Crystal record: YGaP2 (P-4m2)

YGaP2 was modelled from InGaN2 (P-4m2; itself made from GaN by substitution) by replacing N by P, then replacing In by Y.

How was it computed?
We optimised the atoms and lattice with plane-wave PBE in VASP, keeping the symmetry. We then ran the hybrid HSE06@PBE (GPAW) on the result. For comparison we relaxed it with the machine-learned potential PET-OMAD-S+D3(BJ) and r2SCAN (GPAW).

Computing times, on virtual CPUs of a shared server
Method | k-points | One run
PBE (VASP) | 7×7×5 | not given
r2SCAN (GPAW) | 7×7×5 | 72 s on 2 CPUs
HSE06@PBE (GPAW) | 4×4×3 | 40 s on 2 CPUs
PET-OMAD-S+D3(BJ) | n/a | under 1 s on 1 CPU
One run is the wall time to compute the 4-atom cell from scratch, at fixed geometry with those k-points, plus any analysis of its bands, orbitals and charges, which differs between methods.

The HSE06@PBE k-mesh misses a band edge, which was reached by a step of 0.15 eV along the PBE bands. The formation energy's elemental references include orthorhombic P.

Where are the atoms?
The crystal is tetragonal (P-4m2). Its primitive cell in extended XYZ format, in Å:
4
Lattice="0 4.1061 0 -4.1061 0 0 0 0 6.1598" pbc="T T T"
P 0 2.053 1.328
P -2.053 0 4.831
Ga 0 0 0
Y -2.053 2.053 3.08

Y has 4 P at 2.70 Å; Ga has 4 P at 2.45 Å.

What does the calculation predict?
Property | PBE | HSE06@PBE | PET-OMAD-S+D3(BJ) | r2SCAN
Band gap (eV) | 0.28 | 1.02 | n/a | 0.53
Formation energy (eV/atom) | −0.603 | n/a | −0.534 | −0.740
Volume per atom (Å³) | 25.96 | n/a | 24.33 | 25.69
Harmonic-mean electron mass (m_e) | n/a | n/a | n/a | 0.392
Harmonic-mean hole mass (m_e) | n/a | n/a | n/a | 0.71
Highest TO phonon at Γ (cm⁻¹) | 325 | n/a | 345 | 341

What is known of its stability?
At 0 K, PBE finds almost no stiffness against one strain.